Relaxed structures: Sc4SbTe3

Films of Sc4SbTe3 with (100) faces were cut to different thicknesses. Each has the bulk's composition, and bare surfaces. The in-plane lattice was held at the bulk's, and all atoms relaxed.

The (100) surface of Sc4SbTe3 (I4/mmm), 5.8 Å film, relaxed in r2SCAN:
16
Lattice="5.8797 0 0 0 11.8005 0 0 0 15.9003" pbc="T T F"
Te 2.94 0 6.188
Te 0 2.934 6.179
Sb 2.94 5.9 6.183
Te 0 8.867 6.179
Sc 2.94 3.03 6.825
Sc 0 5.9 6.805
Sc 2.94 8.77 6.825
Sc 0 0 6.852
Sc 2.94 5.9 9.048
Sc 2.94 0 9.095
Sc 0 2.87 9.075
Sc 0 8.931 9.075
Sb 0 0 9.717
Te 2.94 2.967 9.722
Te 0 5.9 9.712
Te 2.94 8.834 9.722

The (100) surface of Sc4SbTe3 (I4/mmm), 5.8 Å film, relaxed in PBEsol:
16
Lattice="5.8007 0 0 0 11.6273 0 0 0 15.9003" pbc="T T F"
Te 2.9 0 6.187
Te 0 2.894 6.181
Sb 2.9 5.814 6.185
Te 0 8.734 6.181
Sc 2.9 2.973 6.846
Sc 0 5.814 6.828
Sc 2.9 8.655 6.846
Sc 0 0 6.869
Sc 2.9 5.814 9.031
Sc 2.9 0 9.072
Sc 0 2.841 9.055
Sc 0 8.786 9.055
Sb 0 0 9.715
Te 2.9 2.92 9.72
Te 0 5.814 9.714
Te 2.9 8.707 9.72

The (100) surface of Sc4SbTe3 (I4/mmm), 8.7 Å film, relaxed in r2SCAN:
24
Lattice="5.8797 0 0 0 11.8005 0 0 0 18.8007" pbc="T T F"
Te 2.94 0 6.271
Te 0 2.931 6.282
Sb 2.94 5.9 6.288
Te 0 8.869 6.282
Sc 2.94 3.059 6.647
Sc 0 5.9 6.63
Sc 2.94 8.742 6.647
Sc 0 0 6.675
Sb 0 0 9.4
Sc 2.94 0 9.4
Sc 0 2.911 9.4
Te 2.94 2.954 9.4
Te 0 5.9 9.4
Sc 2.94 5.9 9.4
Te 2.94 8.846 9.4
Sc 0 8.889 9.4
Sc 0 0 12.126
Sc 2.94 3.059 12.154
Sc 0 5.9 12.17
Sc 2.94 8.742 12.154
Te 2.94 0 12.529
Te 0 2.931 12.519
Sb 2.94 5.9 12.513
Te 0 8.869 12.519

The (100) surface of Sc4SbTe3 (I4/mmm), 8.7 Å film, relaxed in PBEsol:
24
Lattice="5.8007 0 0 0 11.6273 0 0 0 18.8007" pbc="T T F"
Te 2.9 0 6.31
Te 0 2.891 6.321
Sb 2.9 5.814 6.326
Te 0 8.736 6.321
Sc 0 0 6.697
Sc 2.9 2.99 6.679
Sc 0 5.814 6.664
Sc 2.9 8.637 6.679
Sb 0 0 9.4
Sc 2.9 0 9.4
Sc 0 2.881 9.4
Te 2.9 2.911 9.4
Te 0 5.814 9.4
Sc 2.9 5.814 9.4
Sc 0 8.746 9.4
Te 2.9 8.717 9.4
Sc 0 0 12.103
Sc 2.9 2.99 12.122
Sc 0 5.814 12.137
Sc 2.9 8.637 12.122
Te 2.9 0 12.491
Te 0 2.891 12.48
Sb 2.9 5.814 12.475
Te 0 8.736 12.48

The (100) surface of Sc4SbTe3 (I4/mmm), 11.6 Å film, relaxed in r2SCAN:
32
Lattice="5.8797 0 0 0 11.8005 0 0 0 21.701" pbc="T T F"
Te 2.94 0 6.124
Te 0 2.935 6.118
Te 0 8.866 6.118
Sb 2.94 5.9 6.187
Sc 0 0 6.739
Sc 2.94 3.031 6.698
Sc 0 5.9 6.681
Sc 2.94 8.769 6.698
Sc 2.94 0 9.08
Sc 0 2.877 9.051
Sc 2.94 5.9 9.143
Sc 0 8.924 9.051
Sb 0 0 9.543
Te 2.94 2.941 9.541
Te 0 5.9 9.522
Te 2.94 8.859 9.541
Te 2.94 0 12.179
Te 0 2.959 12.16
Sb 2.94 5.9 12.158
Te 0 8.841 12.16
Sc 0 0 12.558
Sc 2.94 3.024 12.65
Sc 0 5.9 12.621
Sc 2.94 8.777 12.65
Sc 2.94 0 15.021
Sc 0 2.869 15.003
Sc 2.94 5.9 14.962
Sc 0 8.932 15.003
Sb 0 0 15.514
Te 2.94 2.965 15.583
Te 0 5.9 15.577
Te 2.94 8.835 15.583

The (100) surface of Sc4SbTe3 (I4/mmm), 11.6 Å film, relaxed in PBEsol:
32
Lattice="5.8007 0 0 0 11.6273 0 0 0 21.701" pbc="T T F"
Te 2.9 0 6.157
Te 0 2.894 6.159
Sb 2.9 5.814 6.218
Te 0 8.734 6.159
Sc 0 0 6.803
Sc 2.9 2.971 6.772
Sc 0 5.814 6.759
Sc 2.9 8.656 6.772
Sc 2.9 0 9.079
Sc 0 2.854 9.062
Sc 2.9 5.814 9.133
Sc 0 8.774 9.062
Sb 0 0 9.592
Te 2.9 2.899 9.596
Te 0 5.814 9.584
Te 2.9 8.728 9.596
Te 2.9 0 12.117
Te 0 2.915 12.105
Sb 2.9 5.814 12.109
Te 0 8.713 12.105
Sc 0 0 12.568
Sc 2.9 2.96 12.639
Sc 0 5.814 12.622
Sc 2.9 8.667 12.639
Sc 2.9 0 14.942
Sc 0 2.842 14.929
Sc 2.9 5.814 14.898
Sc 0 8.785 14.929
Sb 0 0 15.483
Te 2.9 2.92 15.542
Te 0 5.814 15.544
Te 2.9 8.707 15.542

The (100) surface of Sc4SbTe3 (I4/mmm), 14.5 Å film, relaxed in r2SCAN:
40
Lattice="5.8797 0 0 0 11.8005 0 0 0 24.6014" pbc="T T F"
Te 2.94 0 6.14
Te 0 2.935 6.117
Te 0 8.865 6.117
Sb 2.94 5.9 6.205
Sc 2.94 3.037 6.626
Sc 0 5.9 6.597
Sc 2.94 8.764 6.626
Sc 0 0 6.657
Sc 2.94 0 9.148
Sc 0 2.878 9.096
Sc 0 8.922 9.096
Sc 2.94 5.9 9.217
Sb 0 0 9.43
Te 2.94 2.946 9.427
Te 0 5.9 9.408
Te 2.94 8.855 9.427
Sc 0 0 12.301
Te 2.94 0 12.301
Te 0 2.95 12.301
Sc 2.94 3.056 12.301
Sc 0 5.9 12.301
Sb 2.94 5.9 12.301
Sc 2.94 8.744 12.301
Te 0 8.85 12.301
Sb 0 0 15.172
Te 2.94 2.946 15.174
Te 0 5.9 15.194
Te 2.94 8.855 15.174
Sc 2.94 5.9 15.384
Sc 2.94 0 15.454
Sc 0 2.878 15.505
Sc 0 8.922 15.505
Sc 0 0 17.944
Sc 2.94 3.037 17.975
Sc 0 5.9 18.004
Sc 2.94 8.764 17.975
Sb 2.94 5.9 18.397
Te 2.94 0 18.461
Te 0 2.935 18.485
Te 0 8.865 18.485

The (100) surface of Sc4SbTe3 (I4/mmm), 14.5 Å film, relaxed in PBEsol:
40
Lattice="5.8007 0 0 0 11.6273 0 0 0 24.6014" pbc="T T F"
Te 2.9 0 6.195
Te 0 2.895 6.183
Te 0 8.732 6.183
Sb 2.9 5.814 6.275
Sc 0 0 6.719
Sc 2.9 2.972 6.7
Sc 0 5.814 6.676
Sc 2.9 8.656 6.7
Sc 0 2.854 9.137
Sc 0 8.773 9.137
Sc 2.9 0 9.174
Sc 2.9 5.814 9.257
Sb 0 0 9.471
Te 2.9 2.901 9.472
Te 0 5.814 9.456
Te 2.9 8.726 9.472
Sc 0 0 12.301
Te 2.9 0 12.301
Te 0 2.907 12.301
Sc 2.9 2.984 12.301
Sc 0 5.814 12.301
Sb 2.9 5.814 12.301
Sc 2.9 8.643 12.301
Te 0 8.721 12.301
Sb 0 0 15.131
Te 2.9 2.901 15.129
Te 0 5.814 15.145
Te 2.9 8.726 15.129
Sc 2.9 5.814 15.344
Sc 2.9 0 15.428
Sc 0 2.854 15.464
Sc 0 8.773 15.464
Sc 0 0 17.882
Sc 2.9 2.972 17.902
Sc 0 5.814 17.925
Sc 2.9 8.656 17.902
Sb 2.9 5.814 18.326
Te 2.9 0 18.407
Te 0 2.895 18.419
Te 0 8.732 18.419
